Orthorhombic Ta2V2CN3 from first principles

This crystal was derived from NbVN2 (Pmm2; itself made from NbN by substitution) by replacing Nb by Ta, then replacing 25% of the N by C in an ordered pattern.

How was it computed?
PBE: plane-wave DFT (VASP), gave the structure
MACE-MPA-0: machine-learned potential, relaxed for itself
r2SCAN: meta-GGA DFT (our DFT code), relaxed for itself

Computing times, on virtual CPUs of a shared Intel Xeon (Granite Rapids) server
Method | k-points | One run
PBE (VASP) | 10×10×10 | not given
r2SCAN (our DFT code) | 10×10×10 | 2.9 min on 1 CPU
MACE-MPA-0 | n/a | under 1 s on 1 CPU
One run is the wall time to compute the 8-atom cell from scratch, at fixed geometry with those k-points, plus any analysis of its bands, orbitals and charges, which differs between methods.

The density of states is a broadened average over interpolated bands, and can be 20% or more from the value at the Fermi level itself. The orbitals' densities at the program's own Fermi level add up to more than the PBE density of states. Two such values in three are over 10% too low, and some by half. The formation energy's elemental references include diamond-cubic C.

Where are the atoms?
The crystal is orthorhombic (Fmm2). Its primitive cell in JSON:
{"lattice_angstrom": [[-2.7852, 0.0, -2.8995], [-2.7852, 0.0, 2.8995], [2.7852, 4.9681, 0.0]], "species": ["C", "N", "N", "N", "V", "V", "Ta", "Ta"], "fractional": [[0.6736, 0.1736, 0.8472], [0.17, 0.67, 0.84], [0.159, 0.1654, 0.3243], [0.6654, 0.659, 0.3243], [0.0818, 0.5818, 0.1669], [0.5851, 0.0851, 0.1669], [0.0826, 0.0826, 0.6652], [0.5826, 0.5826, 0.6652]]}

What is known of its stability?
At 0 K, MACE-MPA-0 finds no imaginary vibration in a supercell of 64 atoms. Its PBE energy of mixing from TaVN2 and TaVC2 in the Pmm2 structure is −13 meV/atom.

What does the calculation predict?
Property | Method and value
Formation energy (eV/atom) | PBE gives −0.883, MACE-MPA-0 gives −0.752, r2SCAN gives −1.023
Volume per atom (Å³) | PBE gives 10.03, MACE-MPA-0 gives 10.06, r2SCAN gives 9.88
Bulk modulus (GPa) | MACE-MPA-0 gives 293
Density of states within 0.4 eV of E_F (states/eV per atom) | PBE gives 0.42, r2SCAN gives 0.40

It has no band gap in PBE, and the states at the Fermi level are mainly V d and Ta d.